Relaxed structures: Ti2TaNbC4

In Ti2TaNbC4, a fraction x of the Nb atoms was replaced by Mo. Every composition used one cell of 16 atoms with 2 of these sites, and the atoms and the lattice relaxed.

Ti2TaNbC4 (Cm), relaxed in r2SCAN (VASP):
{"group": "Cm", "cell": {"a": 5.406, "b": 3.122, "c": 10.316, "beta": 100.04}, "sites": [["C", "2a", 0.1236, 0.5, 0.8709], ["C", "2a", 0.1269, 0, 0.3808], ["C", "2a", 0.3745, 0, 0.1235], ["C", "2a", 0.3752, 0.5, 0.6255], ["Nb", "2a", 0.2515, 0.5, 0.2539], ["Ta", "2a", 0.4985, 0.5, 0.9965], ["Ti", "2a", 0.0013, 0.5, 0.5038], ["Ti", "2a", 0.2484, 0, 0.7452]]}

Ti2TaNbC4 (Cm), relaxed in PBEsol (GPAW):
{"group": "Cm", "cell": {"a": 5.367, "b": 3.1, "c": 10.237, "beta": 100.05}, "sites": [["C", "2a", 0.1233, 0.5, 0.8699], ["C", "2a", 0.127, 0, 0.3811], ["C", "2a", 0.3748, 0, 0.1243], ["C", "2a", 0.3751, 0.5, 0.6252], ["Nb", "2a", 0.2516, 0.5, 0.2543], ["Ta", "2a", 0.4985, 0.5, 0.9962], ["Ti", "2a", 0.0013, 0.5, 0.5038], ["Ti", "2a", 0.2484, 0, 0.7451]]}

Ti4Ta2NbMoC8 (Pm), relaxed in PBEsol (GPAW):
{"group": "Pm", "cell": {"a": 5.344, "b": 3.086, "c": 10.212, "beta": 100.03}, "sites": [["C", "1a", 0.1247, 0, 0.3801], ["C", "1a", 0.3755, 0, 0.1257], ["C", "1a", 0.624, 0, 0.8706], ["C", "1a", 0.8746, 0, 0.6241], ["C", "1b", 0.1232, 0.5, 0.8704], ["C", "1b", 0.3752, 0.5, 0.6248], ["C", "1b", 0.6293, 0.5, 0.3793], ["C", "1b", 0.8743, 0.5, 0.1265], ["Mo", "1a", 0.7495, 0, 0.2535], ["Nb", "1b", 0.2517, 0.5, 0.2543], ["Ta", "1a", 0.9997, 0, 0.9976], ["Ta", "1b", 0.4999, 0.5, 0.998], ["Ti", "1a", 0.2486, 0, 0.7452], ["Ti", "1a", 0.5017, 0, 0.5023], ["Ti", "1b", 0.0001, 0.5, 0.5022], ["Ti", "1b", 0.7481, 0.5, 0.7454]]}

Ti2TaMoC4 (Cm), relaxed in r2SCAN (VASP):
{"group": "Cm", "cell": {"a": 5.361, "b": 3.094, "c": 10.262, "beta": 100.05}, "sites": [["C", "2a", 0.1244, 0.5, 0.8731], ["C", "2a", 0.1254, 0, 0.3763], ["C", "2a", 0.3741, 0.5, 0.6223], ["C", "2a", 0.376, 0, 0.1279], ["Mo", "2a", 0.2491, 0, 0.7464], ["Ta", "2a", 0.4998, 0.5, 0.0007], ["Ti", "2a", 0.2514, 0.5, 0.2543], ["Ti", "2a", 0.4998, 0, 0.499]]}

Ti2TaMoC4 (Cm), relaxed in PBEsol (GPAW):
{"group": "Cm", "cell": {"a": 5.322, "b": 3.072, "c": 10.189, "beta": 100.05}, "sites": [["C", "2a", 0.124, 0.5, 0.8719], ["C", "2a", 0.1255, 0, 0.3766], ["C", "2a", 0.3741, 0.5, 0.6222], ["C", "2a", 0.3763, 0, 0.129], ["Mo", "2a", 0.249, 0, 0.7462], ["Ta", "2a", 0.5, 0.5, 0.0011], ["Ti", "2a", 0.2514, 0.5, 0.2542], ["Ti", "2a", 0.4997, 0, 0.4989]]}
